Relaxed structures: Sc6InAlN8

In Sc6InAlN8, every Al atom was replaced by Ga or Y. Each began in the structure of Sc6InAlN8, and the atoms and the lattice relaxed within its symmetry.

Sc6InAlN8 (R3m), relaxed in PBEsol:
{"group": "R3m", "cell": {"a": 3.15, "c": 61.265}, "sites": [["Al", "3a", 0, 0, 0.1245], ["In", "3a", 0, 0, 0.8736], ["N", "3a", 0, 0, 0.0641], ["N", "3a", 0, 0, 0.1843], ["N", "3a", 0, 0, 0.3132], ["N", "3a", 0, 0, 0.4396], ["N", "3a", 0, 0, 0.5629], ["N", "3a", 0, 0, 0.6887], ["N", "3a", 0, 0, 0.8095], ["N", "3a", 0, 0, 0.9377], ["Sc", "3a", 0, 0, 0.0009], ["Sc", "3a", 0, 0, 0.2499], ["Sc", "3a", 0, 0, 0.3764], ["Sc", "3a", 0, 0, 0.4973], ["Sc", "3a", 0, 0, 0.6255], ["Sc", "3a", 0, 0, 0.7519]]}

Sc6InGaN8 (R3m), relaxed in PBEsol:
{"group": "R3m", "cell": {"a": 3.168, "c": 61.278}, "sites": [["Ga", "3a", 0, 0, 0.8754], ["In", "3a", 0, 0, 0.1261], ["N", "3a", 0, 0, 0.0623], ["N", "3a", 0, 0, 0.1896], ["N", "3a", 0, 0, 0.3115], ["N", "3a", 0, 0, 0.437], ["N", "3a", 0, 0, 0.5613], ["N", "3a", 0, 0, 0.6869], ["N", "3a", 0, 0, 0.8154], ["N", "3a", 0, 0, 0.9362], ["Sc", "3a", 0, 0, 0.2484], ["Sc", "3a", 0, 0, 0.3746], ["Sc", "3a", 0, 0, 0.5024], ["Sc", "3a", 0, 0, 0.6238], ["Sc", "3a", 0, 0, 0.75], ["Sc", "3a", 0, 0, 0.9992]]}

Sc6InYN8 (R3m), relaxed in PBEsol:
{"group": "R3m", "cell": {"a": 3.217, "c": 62.693}, "sites": [["In", "3a", 0, 0, 0.8763], ["N", "3a", 0, 0, 0.0607], ["N", "3a", 0, 0, 0.1878], ["N", "3a", 0, 0, 0.3125], ["N", "3a", 0, 0, 0.4349], ["N", "3a", 0, 0, 0.5649], ["N", "3a", 0, 0, 0.6866], ["N", "3a", 0, 0, 0.8144], ["N", "3a", 0, 0, 0.9383], ["Sc", "3a", 0, 0, 0.2511], ["Sc", "3a", 0, 0, 0.3736], ["Sc", "3a", 0, 0, 0.5016], ["Sc", "3a", 0, 0, 0.6254], ["Sc", "3a", 0, 0, 0.7477], ["Sc", "3a", 0, 0, 0.9995], ["Y", "3a", 0, 0, 0.1246]]}
